Relaxed structures: La2PdAs

One point defect at a time was put into La2PdAs: As vacancy; Pd-on-As antisite; Pd vacancy. The perfect cell has 32 atoms. Its lattice was held, and the atoms relaxed.

La2PdAs (Cmcm), relaxed in PBEsol:
{"group": "Cmcm", "cell": {"a": 4.135, "b": 23.841, "c": 4.356}, "sites": [["As", "4c", 0, 0.1875, 0.75], ["La", "4c", 0, 0.0643, 0.75], ["La", "4c", 0, 0.3136, 0.75], ["Pd", "4c", 0, 0.4618, 0.75]]}

A neutral As vacancy in La2PdAs (Cmcm), 32-atom cell, relaxed in r2SCAN:
31
Lattice="0 0 8.8178 8.3935 0 -4.4089 2.0984 12.1347 -4.4089" pbc="T T T"
As 8.389 4.535 -5.511
La 8.389 7.581 -5.511
Pd 8.373 11.232 -5.511
Pd 6.267 1.001 -3.29
La 6.303 4.512 -3.323
As 6.287 7.565 -3.293
La 2.096 10.568 -3.308
La 6.297 10.574 -3.311
La 4.197 1.519 -1.102
La 8.39 1.53 -1.102
As 8.401 4.534 -1.102
La 8.398 7.577 -1.102
La 4.196 7.66 -1.102
Pd 4.196 11.184 -1.102
Pd 8.395 11.245 -1.102
Pd 2.125 0.982 1.095
Pd 6.267 1.001 1.086
La 2.093 4.515 1.118
La 6.303 4.512 1.118
As 2.106 7.567 1.091
As 6.287 7.565 1.089
La 2.096 10.568 1.104
La 6.297 10.574 1.107
La 8.399 1.532 3.307
La 4.191 1.555 3.307
As 4.198 4.549 3.307
La 4.198 7.578 3.307
Pd 4.215 11.227 3.307
Pd 2.125 0.982 5.518
La 2.093 4.515 5.495
As 2.106 7.567 5.523

A neutral As vacancy in La2PdAs (Cmcm), 32-atom cell, relaxed in PBEsol:
31
Lattice="0 0 8.7118 8.2707 0 -4.3559 2.0677 11.9205 -4.3559" pbc="T T T"
As 8.258 4.466 -5.445
La 8.263 7.467 -5.445
Pd 8.247 11.04 -5.445
La 6.211 4.419 -3.279
As 6.195 7.422 -3.252
La 2.066 10.38 -3.267
La 6.204 10.383 -3.266
Pd 6.172 0.98 -3.25
La 4.133 1.489 -1.089
La 8.27 1.505 -1.089
As 8.288 4.464 -1.089
La 4.133 7.521 -1.089
La 8.278 7.463 -1.089
Pd 4.134 10.995 -1.089
Pd 8.273 11.051 -1.089
Pd 2.096 0.961 1.082
Pd 6.172 0.98 1.072
La 2.063 4.423 1.101
La 6.211 4.419 1.101
As 2.075 7.426 1.077
As 6.195 7.422 1.074
La 2.066 10.38 1.089
La 6.204 10.383 1.088
La 4.131 1.531 3.267
La 8.274 1.507 3.267
As 4.138 4.478 3.267
La 4.136 7.46 3.267
Pd 4.156 11.034 3.267
La 2.063 4.423 5.433
Pd 2.096 0.961 5.452
As 2.075 7.426 5.457

A neutral Pd-on-As antisite in La2PdAs (Cmcm), 32-atom cell, relaxed in r2SCAN:
32
Lattice="0 0 8.8178 8.3935 0 -4.4089 2.0984 12.1347 -4.4089" pbc="T T T"
As 8.368 4.558 -5.511
La 8.388 7.595 -5.511
Pd 8.39 11.231 -5.511
Pd 6.288 1.005 -3.299
La 6.29 4.489 -3.299
As 6.296 7.584 -3.304
La 2.098 10.58 -3.308
La 6.296 10.578 -3.311
La 4.196 1.496 -1.102
La 8.407 1.54 -1.102
Pd 4.196 4.473 -1.102
As 8.421 4.556 -1.102
La 4.195 7.593 -1.102
La 8.399 7.592 -1.102
Pd 4.205 11.198 -1.102
Pd 8.384 11.237 -1.102
Pd 2.105 0.992 1.099
Pd 6.288 1.005 1.095
La 2.104 4.493 1.095
La 6.29 4.489 1.095
As 2.097 7.587 1.101
As 6.296 7.584 1.099
La 2.098 10.58 1.103
La 6.296 10.578 1.107
La 8.384 1.542 3.307
La 4.193 1.56 3.307
As 4.197 4.559 3.307
La 4.197 7.592 3.307
Pd 4.201 11.218 3.307
Pd 2.105 0.992 5.514
La 2.104 4.493 5.518
As 2.097 7.587 5.512

A neutral Pd-on-As antisite in La2PdAs (Cmcm), 32-atom cell, relaxed in PBEsol:
32
Lattice="0 0 8.7118 8.2707 0 -4.3559 2.0677 11.9205 -4.3559" pbc="T T T"
As 8.24 4.487 -5.445
La 8.265 7.48 -5.445
Pd 8.264 11.039 -5.445
Pd 6.193 0.981 -3.257
La 6.2 4.4 -3.258
As 6.204 7.438 -3.263
La 2.065 10.389 -3.269
La 6.204 10.386 -3.269
La 4.134 1.482 -1.089
La 8.282 1.515 -1.089
Pd 4.136 4.401 -1.089
As 8.305 4.484 -1.089
La 4.134 7.465 -1.089
La 8.277 7.476 -1.089
Pd 4.139 11.007 -1.089
Pd 8.265 11.05 -1.089
Pd 2.077 0.965 1.084
Pd 6.193 0.981 1.079
La 2.073 4.405 1.081
La 6.2 4.4 1.081
As 2.067 7.442 1.088
As 6.204 7.438 1.086
La 2.065 10.389 1.091
La 6.204 10.386 1.091
La 4.13 1.534 3.267
La 8.263 1.519 3.267
As 4.137 4.484 3.267
La 4.136 7.473 3.267
Pd 4.141 11.025 3.267
Pd 2.077 0.965 5.45
As 2.067 7.442 5.446
La 2.073 4.405 5.453

A neutral Pd vacancy in La2PdAs (Cmcm), 32-atom cell, relaxed in r2SCAN:
31
Lattice="0 0 8.8178 8.3935 0 -4.4089 2.0984 12.1347 -4.4089" pbc="T T T"
As 8.398 4.548 -5.511
La 8.402 7.607 -5.511
Pd 8.451 11.173 -5.511
La 2.021 10.598 -3.387
La 6.372 10.595 -3.384
Pd 6.296 0.941 -3.308
La 6.297 4.547 -3.31
As 6.288 7.612 -3.301
La 4.208 1.552 -1.102
La 8.427 1.555 -1.102
As 4.194 4.524 -1.102
As 8.392 4.534 -1.102
La 4.196 7.52 -1.102
La 8.386 7.601 -1.102
Pd 8.333 11.176 -1.102
Pd 2.097 0.877 1.118
Pd 6.296 0.941 1.104
La 6.297 4.547 1.105
La 2.097 4.554 1.106
As 2.106 7.615 1.097
As 6.288 7.612 1.097
La 2.021 10.598 1.183
La 6.372 10.595 1.179
La 4.162 1.559 3.307
La 8.384 1.565 3.307
As 4.197 4.541 3.307
La 4.196 7.614 3.307
Pd 4.198 11.198 3.307
Pd 2.097 0.877 5.496
La 2.097 4.554 5.508
As 2.106 7.615 5.516

A neutral Pd vacancy in La2PdAs (Cmcm), 32-atom cell, relaxed in PBEsol:
31
Lattice="0 0 8.7118 8.2707 0 -4.3559 2.0677 11.9205 -4.3559" pbc="T T T"
As 8.276 4.476 -5.445
La 8.275 7.489 -5.445
Pd 8.318 10.991 -5.445
Pd 6.204 0.919 -3.268
La 6.205 4.451 -3.269
As 6.197 7.467 -3.26
La 2.004 10.409 -3.333
La 6.266 10.405 -3.33
La 4.139 1.523 -1.089
La 8.296 1.534 -1.089
As 4.132 4.449 -1.089
As 8.268 4.466 -1.089
La 4.135 7.405 -1.089
La 8.268 7.484 -1.089
Pd 8.221 10.993 -1.089
Pd 2.066 0.848 1.122
Pd 6.204 0.919 1.09
La 2.067 4.459 1.093
La 6.205 4.451 1.092
As 2.074 7.472 1.082
As 6.197 7.467 1.082
La 2.004 10.409 1.155
La 6.266 10.405 1.152
La 4.108 1.539 3.267
La 8.269 1.537 3.267
As 4.137 4.473 3.267
La 4.135 7.497 3.267
Pd 4.136 11.002 3.267
Pd 2.066 0.848 5.412
La 2.067 4.459 5.441
As 2.074 7.472 5.452
